Ir4Co6NiPtAl4 (Fmmm)

Ir4Co6NiPtAl4 was derived from Ir2Co3NiAl2 (Pmmm; itself made from IrCo3 by substitution) by replacing 50% of the Ni by Pt in an ordered pattern.

PBEsol: plane-wave DFT, gave the structure
HSE06: hybrid DFT, at the PBEsol geometry
MACE-MPA-0: machine-learned potential, relaxed for itself

Computing times, on virtual CPUs of a shared Intel Xeon server
Method | k-points | One run
PBEsol | 7×7×7 | 2.9 min on 4 CPUs
r2SCAN | 7×7×7 | 2.5 min on 4 CPUs
HSE06 | 7×7×7 | 4.6 min on 16 CPUs
MACE-MPA-0 | n/a | under 1 s on 1 CPU
PBEsol+DMFT (w2dynamics) | 8×8×8 | not given
One run is the wall time to compute the 16-atom cell from scratch, at fixed geometry with those k-points, plus any analysis of its bands, orbitals and charges, which differs between methods. DMFT's k-points and times are for primitive cells, which can have fewer atoms, and one run covers its bands and all the iterations of its loop.

HSE06 tends to make a metal's bands too wide and its moments too large, so a GGA is often nearer to measurement. The spins were started parallel, and another order may lie lower.

The crystal is orthorhombic (Fmmm). Its primitive cell in POSCAR format:
Ir4Co6NiPtAl4
1.0
-3.655 3.7096 0
3.655 3.7096 0
0 -3.7096 -7.3018
Al Co Pt Ni Ir
4 6 1 1 4
Direct
0.246 0.246 0.992
0.754 0.754 0.008
0.5 0 0.5
0 0.5 0.5
0.6195 0.1242 0.2437
0.1242 0.6195 0.2437
0.75 0.25 0
0.25 0.75 0
0.8758 0.3805 0.7563
0.3805 0.8758 0.7563
0 0 0.5
0.5 0.5 0.5
0.6142 0.6142 0.244
0.1298 0.1298 0.244
0.8702 0.8702 0.756
0.3859 0.3859 0.756

Formation energy (eV/atom): PBEsol gives −0.303, MACE-MPA-0 gives −0.317
Spin moment per atom (μB): PBEsol gives 0.59, HSE06 gives 0.86
Volume per atom (Å³): PBEsol gives 12.38, MACE-MPA-0 gives 12.82
Bulk modulus (GPa): PBEsol gives 221, MACE-MPA-0 gives 194

It has no band gap in PBEsol, and the states at the Fermi level are mainly Co d and Ir d. It has none in HSE06 either. Dynamical mean-field theory (PBEsol+DMFT in w2dynamics; U = 7.3 eV and J = 0.88 eV on Co d; U = 8.5 eV and J = 0.93 eV on Ni d) describes the paramagnet at 600 K. Such results depend on U and J. The paramagnet is a Fermi liquid. It has a mass enhancement of 1.7 and no large unscreened d moment.

At 0 K, MACE-MPA-0 finds no imaginary vibration in a supercell of 64 atoms. Its PBEsol energy of mixing from Ir2Co3NiAl2 and Ir2Co3PtAl2 in the Pmmm structure is +6 meV/atom.